Relaxed structures: Sr2TiO4

In Sr2TiO4, every Ti atom was replaced by Zr, Mo or Hf. Each began in the structure of Sr2TiO4, and the atoms and the lattice relaxed within its symmetry.

Sr2TiO4 (I4/mmm), relaxed in optB88-vdW (CP2K):
{"group": "I4/mmm", "cell": {"a": 3.911, "c": 12.7}, "sites": [["O", "4c", 0, 0.5, 0], ["O", "4e", 0, 0, 0.158], ["Sr", "4e", 0, 0, 0.3544], ["Ti", "2a", 0, 0, 0]]}

Sr2ZrO4 (I4/mmm), unstable to distortion according to a learned potential, relaxed in optB88-vdW (CP2K):
{"group": "I4/mmm", "cell": {"a": 4.144, "c": 12.867}, "sites": [["O", "4c", 0, 0.5, 0], ["O", "4e", 0, 0, 0.1651], ["Sr", "4e", 0, 0, 0.3526], ["Zr", "2a", 0, 0, 0]]}

Sr2MoO4 (I4/mmm), unstable to distortion according to a learned potential, relaxed in optB88-vdW (CP2K):
{"group": "I4/mmm", "cell": {"a": 3.928, "c": 13.046}, "sites": [["Mo", "2a", 0, 0, 0], ["O", "4c", 0, 0.5, 0], ["O", "4e", 0, 0, 0.1636], ["Sr", "4e", 0, 0, 0.3507]]}

Sr2HfO4 (I4/mmm), unstable to distortion according to a learned potential, relaxed in optB88-vdW (CP2K):
{"group": "I4/mmm", "cell": {"a": 4.083, "c": 12.847}, "sites": [["Hf", "2a", 0, 0, 0], ["O", "4c", 0, 0.5, 0], ["O", "4e", 0, 0, 0.1632], ["Sr", "4e", 0, 0, 0.3521]]}

Sr2HfO4 (I4/mmm), held on the lattice of Sr2TiO4, relaxed in r2SCAN (VASP):
{"group": "I4/mmm", "cell": {"a": 3.894, "c": 12.612}, "sites": [["Hf", "2a", 0, 0, 0], ["O", "4c", 0, 0.5, 0], ["O", "4e", 0, 0, 0.1651], ["Sr", "4e", 0, 0, 0.3514]]}

Sr2HfO4 (I4/mmm), held on the lattice of Sr2TiO4, relaxed in PBEsol (VASP):
{"group": "I4/mmm", "cell": {"a": 3.876, "c": 12.521}, "sites": [["Hf", "2a", 0, 0, 0], ["O", "4c", 0, 0.5, 0], ["O", "4e", 0, 0, 0.1658], ["Sr", "4e", 0, 0, 0.3517]]}

Sr2HfO4 (I4/mmm), held on the lattice of Sr2TiO4, relaxed in optB88-vdW (CP2K):
{"group": "I4/mmm", "cell": {"a": 3.911, "c": 12.7}, "sites": [["Hf", "2a", 0, 0, 0], ["O", "4c", 0, 0.5, 0], ["O", "4e", 0, 0, 0.1645], ["Sr", "4e", 0, 0, 0.3509]]}
